Na3Sr3P2Sb (P-62m)

The starting structure is a calculated one from the Open Quantum Materials Database.

How was it computed?
We optimised the atoms and lattice with plane-wave r2SCAN in our DFT code, keeping the symmetry. We then ran the hybrid HSE06 (VASP) on the result. For comparison we relaxed it with PBEsol (our DFT code) and the machine-learned potential PET-OMat-S.

Computing times, on virtual CPUs of a shared AMD EPYC server
Method | k-points | One run
r2SCAN (our DFT code) | 4×4×6 | 38 s on 1 CPU
PBEsol (our DFT code) | 4×4×6 | 27 s on 1 CPU
r2SCAN+D3(BJ) (GPAW) | 4×4×6 | not given
mBEEF (VASP) | 4×4×6 | not given
DD-RSH-CAM (VASP) | 2×2×3 | not given
HSE06 (VASP) | 2×2×4 | not given
PET-OMat-S | n/a | under 1 s on 1 CPU
One run is the wall time to compute the 9-atom cell from scratch, at fixed geometry with those k-points, plus any analysis of its bands, orbitals and charges, which differs between methods. One run of DD-RSH-CAM (VASP) leaves out the run for its permittivity. Semilocal runs correct the energies, forces and stresses of HSE06 (VASP) for a coarse k-mesh, and a single run's time leaves them out.

Spin-orbit coupling is left out of the properties listed below, though the crystal holds Sb. The formation energy's elemental references include orthorhombic P. The HSE06 k-mesh is coarse, which can put its gap about 0.05 eV off.

Where are the atoms?
Hexagonal, P-62m (No. 189), with a = 7.835 Å, c = 4.621 Å
Na 3f (0, 0.7457, 0)
P 2c (1/3, 2/3, 0)
Sr 3g (0, 0.4315, 1/2)
Sb 1b (0, 0, 1/2)

What does the calculation predict?
Band gap (eV): r2SCAN gives 1.38, HSE06 gives 1.52, PBEsol gives 0.89
Formation energy (eV/atom): r2SCAN gives −0.984, PBEsol gives −0.809, PET-OMat-S gives −0.795
Volume per atom (Å³): r2SCAN gives 27.30, PBEsol gives 26.59, PET-OMat-S gives 27.69
Mean static permittivity: r2SCAN gives 17.7
Bulk modulus (GPa): PBEsol gives 37, PET-OMat-S gives 34
Harmonic-mean electron mass (m_e): r2SCAN gives 0.255, HSE06 gives 0.203, PBEsol gives 0.190
Harmonic-mean hole mass (m_e): r2SCAN gives 0.43, HSE06 gives 0.39, PBEsol gives 0.36
Long-wavelength refractive index: r2SCAN gives 2.68
Shear modulus (GPa): PBEsol gives 28, PET-OMat-S gives 26

In r2SCAN the gap is direct; the valence edge is mainly Sb p; the conduction edge is mainly Sr s and Sr d. Local-orbital PBEsol in the program CP2K has no result, as its relaxation didn't settle in 14 steps.

What is known of its stability?
At 0 K, r2SCAN finds no imaginary vibration at the zone centre.